Relaxed structures: BaCaTe4

Films of BaCaTe4 with (100) faces were cut to different thicknesses. Each has the bulk's composition, and bare surfaces. The in-plane lattice was held at the bulk's, and all atoms relaxed.

BaCaTe4 (P4/nbm), relaxed in r2SCAN+D3(BJ)-ATM:
{"group": "P4/nbm", "origin": 2, "cell": {"a": 7.008, "c": 8.474}, "sites": [["Ba", "2a", 0.25, 0.25, 0], ["Ca", "2b", 0.25, 0.25, 0.5], ["Te", "8m", 0.1092, 0.6092, 0.2734]]}

The (100) surface of BaCaTe4 (P4/nbm), 3.4 Å film, relaxed in HSE06:
6
Lattice="7.0163 0 0 0 8.5378 0 0 0 14.9823" pbc="T T F"
Te 5.931 2.324 6.615
Te 1.085 6.213 6.615
Ba 3.508 0 7.491
Ca 3.508 4.269 7.491
Te 1.085 2.324 8.367
Te 5.931 6.213 8.367

The (100) surface of BaCaTe4 (P4/nbm), 3.4 Å film, relaxed in PBEsol:
6
Lattice="6.894 0 0 0 8.4332 0 0 0 14.9823" pbc="T T F"
Te 5.826 2.309 6.599
Te 1.068 6.124 6.599
Ba 3.447 0 7.491
Ca 3.447 4.217 7.491
Te 1.068 2.309 8.383
Te 5.826 6.124 8.383

The (100) surface of BaCaTe4 (P4/nbm), 3.4 Å film, relaxed in r2SCAN:
6
Lattice="7.0473 0 0 0 8.5478 0 0 0 14.9823" pbc="T T F"
Te 5.943 2.329 6.628
Te 1.105 6.219 6.628
Ba 3.524 0 7.491
Ca 3.524 4.274 7.491
Te 1.105 2.329 8.354
Te 5.943 6.219 8.354

The (100) surface of BaCaTe4 (P4/nbm), 3.4 Å film, relaxed in r2SCAN+D3(BJ)-ATM:
6
Lattice="7.0077 0 0 0 8.4704 0 0 0 14.9823" pbc="T T F"
Te 5.924 2.308 6.603
Te 1.083 6.162 6.603
Ba 3.504 0 7.491
Ca 3.504 4.235 7.491
Te 1.083 2.308 8.379
Te 5.924 6.162 8.379

The (100) surface of BaCaTe4 (P4/nbm), 6.9 Å film, relaxed in HSE06:
12
Lattice="7.0163 0 0 0 8.5378 0 0 0 18.4295" pbc="T T F"
Te 5.685 2.445 6.345
Te 1.332 6.093 6.345
Ba 3.508 0 7.541
Ca 3.508 4.269 7.888
Te 0.717 2.229 8.208
Te 6.3 6.309 8.208
Te 4.225 2.229 10.222
Te 2.792 6.309 10.222
Ca 0 4.269 10.541
Ba 0 0 10.889
Te 2.176 2.445 12.084
Te 4.84 6.093 12.084

The (100) surface of BaCaTe4 (P4/nbm), 6.9 Å film, relaxed in PBEsol:
12
Lattice="6.894 0 0 0 8.4332 0 0 0 18.4295" pbc="T T F"
Te 5.618 2.421 6.386
Te 1.276 6.012 6.386
Ba 3.447 0 7.531
Ca 3.447 4.217 7.868
Te 0.757 2.206 8.28
Te 6.137 6.227 8.28
Te 4.204 2.206 10.15
Te 2.69 6.227 10.15
Ca 0 4.217 10.562
Ba 0 0 10.899
Te 2.171 2.421 12.043
Te 4.723 6.012 12.043

The (100) surface of BaCaTe4 (P4/nbm), 6.9 Å film, relaxed in r2SCAN:
12
Lattice="7.0473 0 0 0 8.5478 0 0 0 18.4295" pbc="T T F"
Te 5.708 2.451 6.341
Te 1.339 6.097 6.341
Ba 3.524 0 7.533
Ca 3.524 4.274 7.889
Te 0.731 2.233 8.208
Te 6.317 6.315 8.208
Te 4.254 2.233 10.221
Te 2.793 6.315 10.221
Ca 0 4.274 10.541
Ba 0 0 10.896
Te 2.184 2.451 12.088
Te 4.863 6.097 12.088

The (100) surface of BaCaTe4 (P4/nbm), 6.9 Å film, relaxed in r2SCAN+D3(BJ)-ATM:
12
Lattice="7.0077 0 0 0 8.4704 0 0 0 18.4295" pbc="T T F"
Te 5.69 2.432 6.336
Te 1.318 6.038 6.336
Ba 3.504 0 7.524
Ca 3.504 4.235 7.884
Te 0.737 2.211 8.213
Te 6.27 6.26 8.213
Te 4.241 2.211 10.216
Te 2.767 6.26 10.216
Ca 0 4.235 10.546
Ba 0 0 10.905
Te 2.186 2.432 12.093
Te 4.822 6.038 12.093

The (100) surface of BaCaTe4 (P4/nbm), 10.3 Å film, relaxed in HSE06:
18
Lattice="7.0163 0 0 0 8.5378 0 0 0 21.8767" pbc="T T F"
Te 5.834 2.408 6.376
Te 1.182 6.13 6.376
Ba 3.508 0 7.437
Ca 3.508 4.269 7.718
Te 0.859 2.303 8.272
Te 6.157 6.235 8.272
Te 4.474 2.266 9.95
Te 2.542 6.272 9.95
Ba 0 0 10.938
Ca 0 4.269 10.938
Te 2.542 2.266 11.927
Te 4.474 6.272 11.927
Te 6.157 2.303 13.604
Te 0.859 6.235 13.604
Ca 3.508 4.269 14.159
Ba 3.508 0 14.44
Te 1.182 2.408 15.5
Te 5.834 6.13 15.5

The (100) surface of BaCaTe4 (P4/nbm), 10.3 Å film, relaxed in PBEsol:
18
Lattice="6.894 0 0 0 8.4332 0 0 0 21.8767" pbc="T T F"
Te 5.765 2.382 6.499
Te 1.129 6.051 6.499
Ba 3.447 0 7.443
Ca 3.447 4.217 7.729
Te 0.946 2.289 8.375
Te 5.948 6.144 8.375
Te 4.38 2.221 9.892
Te 2.514 6.212 9.892
Ba 0 0 10.938
Ca 0 4.217 10.938
Te 2.514 2.221 11.984
Te 4.38 6.212 11.984
Te 5.948 2.289 13.501
Te 0.946 6.144 13.501
Ca 3.447 4.217 14.148
Ba 3.447 0 14.434
Te 1.129 2.382 15.377
Te 5.765 6.051 15.377

The (100) surface of BaCaTe4 (P4/nbm), 10.3 Å film, relaxed in r2SCAN:
18
Lattice="7.0473 0 0 0 8.5478 0 0 0 21.8767" pbc="T T F"
Te 5.862 2.41 6.373
Te 1.185 6.138 6.373
Ba 3.524 0 7.413
Ca 3.524 4.274 7.712
Te 0.886 2.306 8.266
Te 6.161 6.242 8.266
Te 4.489 2.266 9.932
Te 2.558 6.282 9.932
Ba 0 0 10.938
Ca 0 4.274 10.938
Te 2.558 2.266 11.945
Te 4.489 6.282 11.945
Te 6.161 2.306 13.611
Te 0.886 6.242 13.611
Ca 3.524 4.274 14.165
Ba 3.524 0 14.463
Te 1.185 2.41 15.504
Te 5.862 6.138 15.504

The (100) surface of BaCaTe4 (P4/nbm), 10.3 Å film, relaxed in r2SCAN+D3(BJ)-ATM:
18
Lattice="7.0077 0 0 0 8.4704 0 0 0 21.8767" pbc="T T F"
Te 5.838 2.39 6.373
Te 1.17 6.081 6.373
Ba 3.504 0 7.416
Ca 3.504 4.235 7.714
Te 0.883 2.284 8.28
Te 6.125 6.186 8.28
Te 4.471 2.247 9.938
Te 2.537 6.224 9.938
Ba 0 0 10.938
Ca 0 4.235 10.938
Te 2.537 2.247 11.938
Te 4.471 6.224 11.938
Te 6.125 2.284 13.597
Te 0.883 6.186 13.597
Ca 3.504 4.235 14.163
Ba 3.504 0 14.461
Te 1.17 2.39 15.504
Te 5.838 6.081 15.504

The (100) surface of BaCaTe4 (P4/nbm), 13.8 Å film, relaxed in HSE06:
24
Lattice="7.0163 0 0 0 8.5378 0 0 0 25.3239" pbc="T T F"
Te 5.806 2.41 6.355
Te 1.21 6.128 6.355
Ba 3.508 0 7.417
Ca 3.508 4.269 7.705
Te 0.849 2.296 8.226
Te 6.167 6.242 8.226
Te 4.395 2.26 9.959
Te 2.622 6.278 9.959
Ca 0 4.269 10.815
Ba 0 0 10.878
Te 2.461 2.346 11.943
Te 4.556 6.192 11.943
Te 5.969 2.346 13.381
Te 1.047 6.192 13.381
Ba 3.508 0 14.446
Ca 3.508 4.269 14.509
Te 0.886 2.26 15.365
Te 6.13 6.278 15.365
Te 4.357 2.296 17.098
Te 2.659 6.242 17.098
Ca 0 4.269 17.619
Ba 0 0 17.907
Te 2.298 2.41 18.969
Te 4.718 6.128 18.969

The (100) surface of BaCaTe4 (P4/nbm), 13.8 Å film, relaxed in PBEsol:
24
Lattice="6.894 0 0 0 8.4332 0 0 0 25.3239" pbc="T T F"
Te 5.729 2.381 6.51
Te 1.165 6.053 6.51
Ba 3.447 0 7.476
Ca 3.447 4.217 7.756
Te 0.932 2.282 8.354
Te 5.962 6.151 8.354
Te 4.317 2.227 9.958
Te 2.577 6.206 9.958
Ba 0 0 10.909
Ca 0 4.217 10.853
Te 2.394 2.323 12.001
Te 4.5 6.11 12.001
Te 5.841 2.323 13.323
Te 1.053 6.11 13.323
Ba 3.447 0 14.415
Ca 3.447 4.217 14.471
Te 0.87 2.227 15.366
Te 6.024 6.206 15.366
Te 4.379 2.282 16.97
Te 2.515 6.151 16.97
Ca 0 4.217 17.568
Ba 0 0 17.848
Te 2.282 2.381 18.814
Te 4.612 6.053 18.814

The (100) surface of BaCaTe4 (P4/nbm), 13.8 Å film, relaxed in r2SCAN:
24
Lattice="7.0473 0 0 0 8.5478 0 0 0 25.3239" pbc="T T F"
Te 5.833 2.412 6.344
Te 1.215 6.135 6.344
Ba 3.524 0 7.389
Ca 3.524 4.274 7.692
Te 0.875 2.3 8.212
Te 6.173 6.247 8.212
Te 4.412 2.261 9.937
Te 2.635 6.287 9.937
Ca 0 4.274 10.814
Ba 0 0 10.866
Te 2.469 2.346 11.945
Te 4.578 6.202 11.945
Te 5.992 2.346 13.379
Te 1.055 6.202 13.379
Ba 3.524 0 14.458
Ca 3.524 4.274 14.51
Te 0.888 2.261 15.387
Te 6.159 6.287 15.387
Te 4.398 2.3 17.112
Te 2.649 6.247 17.112
Ca 0 4.274 17.632
Ba 0 0 17.935
Te 2.309 2.412 18.979
Te 4.738 6.135 18.979

The (100) surface of BaCaTe4 (P4/nbm), 13.8 Å film, relaxed in r2SCAN+D3(BJ)-ATM:
24
Lattice="7.0077 0 0 0 8.4704 0 0 0 25.3239" pbc="T T F"
Te 5.81 2.393 6.353
Te 1.198 6.078 6.353
Ba 3.504 0 7.398
Ca 3.504 4.235 7.703
Te 0.873 2.278 8.234
Te 6.135 6.192 8.234
Te 4.396 2.239 9.949
Te 2.612 6.231 9.949
Ca 0 4.235 10.821
Ba 0 0 10.88
Te 2.454 2.329 11.949
Te 4.554 6.142 11.949
Te 5.958 2.329 13.375
Te 1.05 6.142 13.375
Ba 3.504 0 14.444
Ca 3.504 4.235 14.503
Te 0.892 2.239 15.375
Te 6.116 6.231 15.375
Te 4.377 2.278 17.09
Te 2.631 6.192 17.09
Ca 0 4.235 17.62
Ba 0 0 17.926
Te 2.306 2.393 18.971
Te 4.701 6.078 18.971
